Trigonal HgZn2Te3 from first principles

The starting structure is that of ZnTe (F-43m), with 1/3 of the Zn replaced by Hg in one ordered arrangement.

How was it computed?
VASP relaxed the cell in PBEsol, with PBE PAW potentials (Zn, Te, Hg), a 450 eV cutoff, Gaussian smearing of 0.02 eV. That geometry also served for the hybrid HSE06@PBE (GPAW). A copy was also relaxed with the machine-learned potential PET-OMat-S+D3(BJ).

Computing times, on virtual CPUs of a shared server
Method | k-points | One run
PBEsol (VASP) | 7×7×3 | not given
GLLB-SC (GPAW) | 7×7×3 | 52 s on 2 CPUs
HSE06@PBE (GPAW) | 4×4×1 | 60 s on 2 CPUs
PET-OMat-S+D3(BJ) | n/a | under 1 s on 1 CPU
One run is the wall time to compute the 6-atom cell from scratch, at fixed geometry with those k-points, plus any analysis of its bands, orbitals and charges, which differs between methods.

Spin-orbit coupling is left out of the properties listed below, though the crystal holds Hg and Te.

What does the calculation predict?
Method | Band gap (eV) | Formation energy (eV/atom) | Volume per atom (Å³) | Bulk modulus (GPa)
PBEsol | 0.23 | −0.295 | 30.08 | 47
HSE06@PBE | 1.10 | n/a | n/a | n/a
PET-OMat-S+D3(BJ) | n/a | −0.267 | 30.41 | 44

The PBEsol gap is so narrow that the bands may be crossed or inverted.

What is known of its stability?
At 0 K, PBEsol finds no imaginary vibration at the zone centre.

Where are the atoms?
The crystal is trigonal (P3m1). Its primitive cell in JSON:
{"lattice_angstrom": [[4.3926, 0.0, 0.0], [-2.1963, 3.8041, 0.0], [0.0, 0.0, 10.8003]], "species": ["Zn", "Zn", "Te", "Te", "Te", "Hg"], "fractional": [[0.0, 0.0, 0.508], [0.6667, 0.3333, 0.8278], [0.0, 0.0, 0.2654], [0.6667, 0.3333, 0.5838], [0.3333, 0.6667, 0.9035], [0.3333, 0.6667, 0.1616]]}

Zn has 4 Te at 2.62 to 2.66 Å; Hg has 4 Te at 2.77 to 2.79 Å.